Relaxed structures: Sb2Te3

The amount of Bi in Sb2Te3 was varied, by putting it in place of one Te atom (site 2 of 4) in cells of 20 and 10 atoms. In each cell the atoms and the lattice relaxed.

Sb2Te3 (Immm), relaxed in r2SCAN+rVV10 (VASP):
{"group": "Immm", "cell": {"a": 4.368, "b": 6.292, "c": 22.801}, "sites": [["Sb", "4j", 0, 0.5, 0.1003], ["Sb", "4j", 0, 0.5, 0.3015], ["Te", "2b", 0, 0.5, 0.5], ["Te", "2c", 0, 0, 0.5], ["Te", "4i", 0, 0, 0.1069], ["Te", "4i", 0, 0, 0.3039]]}

Sb2Te3 (Immm), relaxed in PBE (CP2K):
{"group": "Immm", "cell": {"a": 4.48, "b": 6.393, "c": 22.914}, "sites": [["Sb", "4j", 0, 0.5, 0.1006], ["Sb", "4j", 0, 0.5, 0.3022], ["Te", "2b", 0, 0.5, 0.5], ["Te", "2c", 0, 0, 0.5], ["Te", "4i", 0, 0, 0.1065], ["Te", "4i", 0, 0, 0.3044]]}

Bi substituting for Te (site 2 of 4) in Sb2Te3 (Immm), 8.33% Bi, relaxed in PBEsol (VASP):
20
Lattice="4.5559 6.3225 0 4.3292 -6.164 0 -2.2779 -3.1613 -11.0616" pbc="T T T"
Te -0.06 -3.115 -11.056
Te 4.389 -3.049 -11.056
Te 0 0 -10.974
Sb 2.114 -6.199 -8.849
Sb 2.215 0.035 -8.849
Te 2.278 3.161 -8.786
Te 2.165 -3.082 -8.723
Sb -0.061 -3.126 -6.669
Sb 4.39 -3.038 -6.669
Te 0 0 -6.685
Te 4.443 0.079 -6.659
Bi 2.165 -3.082 -4.387
Sb 2.215 0.05 -4.405
Sb 6.67 0.109 -4.405
Te 2.278 3.161 -4.379
Te 0 0 -2.333
Te 4.443 0.079 -2.327
Sb 4.372 -3.043 -2.23
Sb 4.513 3.202 -2.23
Te 2.165 -3.082 -0.007

Bi substituting for Te (site 2 of 4) in Sb2Te3 (Immm), 8.33% Bi, relaxed in r2SCAN+rVV10 (VASP):
20
Lattice="4.507 6.325 0 4.387 -6.2416 0 -2.2535 -3.1625 -11.2387" pbc="T T T"
Te -0.036 -3.135 -11.227
Te 4.423 -3.107 -11.227
Te 0 0 -11.115
Sb 2.176 -6.257 -8.99
Sb 2.211 0.016 -8.99
Te 2.253 3.163 -8.909
Te 2.194 -3.121 -8.816
Sb -0.032 -3.151 -6.784
Sb 4.419 -3.091 -6.784
Te 0 0 -6.807
Te 4.447 0.042 -6.779
Sb 2.217 0.031 -4.472
Sb 6.677 0.052 -4.472
Bi 2.194 -3.121 -4.444
Te 2.253 3.163 -4.428
Te 0 0 -2.419
Te 4.447 0.042 -2.387
Sb 4.393 -3.1 -2.281
Sb 4.501 3.183 -2.281
Te 2.194 -3.121 -0.015

Bi substituting for Te (site 2 of 4) in Sb2Te3 (Immm), 8.33% Bi, relaxed in PBE (CP2K):
20
Lattice="4.5431 6.4111 0 4.4862 -6.3723 0 -2.2715 -3.2055 -11.3909" pbc="T T T"
Te -0.02 -3.191 -11.378
Te 4.506 -3.182 -11.378
Te 0 0 -11.265
Sb 2.246 -6.378 -9.106
Sb 2.24 0.006 -9.106
Te 2.243 -3.186 -8.961
Te 2.272 3.206 -9.024
Sb -0.016 -3.206 -6.895
Sb 4.502 -3.167 -6.895
Te 0 0 -6.903
Te 4.515 0.019 -6.872
Bi 2.243 -3.186 -4.497
Sb 2.256 0.016 -4.516
Sb 6.774 0.022 -4.516
Te 2.272 3.206 -4.476
Te 0 0 -2.431
Te 4.515 0.019 -2.419
Sb 4.472 -3.177 -2.329
Sb 4.557 3.216 -2.329
Te 2.243 -3.186 -0.004

Bi substituting for Te (site 2 of 4) in Sb2Te3 (Immm), 16.7% Bi, relaxed in PBEsol (VASP) (doubtful):
10
Lattice="-4.3403 0 0 0 6.2884 -0.0004 2.1701 -3.1435 -11.3143" pbc="T T T"
Te -0.023 3.149 -11.293
Te -0.023 0.005 -11.192
Sb -2.193 0.004 -9.039
Te -2.193 3.149 -8.963
Sb -0.023 3.149 -6.857
Te -0.023 0.005 -6.809
Sb -2.193 0.006 -4.482
Bi -2.193 3.151 -4.451
Te -0.023 0.007 -2.396
Sb -0.023 3.15 -2.32

Bi substituting for Te (site 2 of 4) in Sb2Te3 (Immm), 16.7% Bi, relaxed in PBE (CP2K):
10
Lattice="-4.4164 0 0 0 6.4451 0.0031 2.2082 -3.2281 -11.7129" pbc="T T T"
Te -0.024 3.224 -11.668
Te -0.024 0.001 -11.471
Sb -2.232 0.002 -9.336
Te -2.232 3.225 -9.276
Sb -0.024 3.225 -7.191
Te -0.024 -0.003 -7.03
Sb -2.232 0.001 -4.606
Bi -2.232 3.224 -4.579
Te -0.024 0.005 -2.517
Sb -0.024 3.226 -2.497
